Computed properties of Ti2TaNi3Ge3 (Amm2)

Ti2TaNi3Ge3 was modelled from Ti2TaPd3Ge3 (Amm2; itself made from TiPdGe by substitution) by replacing Pd by Ni.

PBEsol: plane-wave DFT (VASP), gave the structure
PET-OMat-S: machine-learned potential, relaxed for itself
r2SCAN: meta-GGA DFT (VASP), at the PBEsol geometry

Computing times, on virtual CPUs of a shared server
Method | k-points | One run
PBEsol (VASP) | 9×6×6 | 3.8 min on 2 CPUs
r2SCAN (VASP) | 9×6×6 | 3.8 min on 8 CPUs
PET-OMat-S | n/a | under 1 s on 1 CPU
One run is the wall time to compute the 9-atom cell from scratch, at fixed geometry with those k-points, plus any analysis of its bands, orbitals and charges, which differs between methods.

The density of states is a broadened average over interpolated bands, and can be 20% or more from the value at the Fermi level itself. The properties listed below are for a state with no moment on Ni.

The crystal is orthorhombic, Amm2 (No. 38), with a = 3.679 Å, b = 10.734 Å, c = 6.214 Å. Its sites are Ti 4d (0, 0.2896, 0.288); Ge 4e (1/2, 0.3299, 0.001), 2a (0, 0, 0.997); Ni 2b (1/2, 0, 0.749), 4e (1/2, 0.1236, 0.127); Ta 2a (0, 0, 0.421).

Property | Method and value
Formation energy (eV/atom) | PBEsol gives −0.629, PET-OMat-S gives −0.539
Volume per atom (Å³) | PBEsol gives 13.63, PET-OMat-S gives 14.12
Bulk modulus (GPa) | PET-OMat-S gives 163
Density of states within 0.4 eV of E_F (states/eV per atom) | PBEsol gives 0.65, r2SCAN gives 0.58

It has no band gap in PBEsol, and the states at the Fermi level are mainly Ti d and Ni d.

At 0 K, PET-OMat-S finds it unstable, with imaginary vibration in a supercell of 72 atoms (down to 25i cm⁻¹).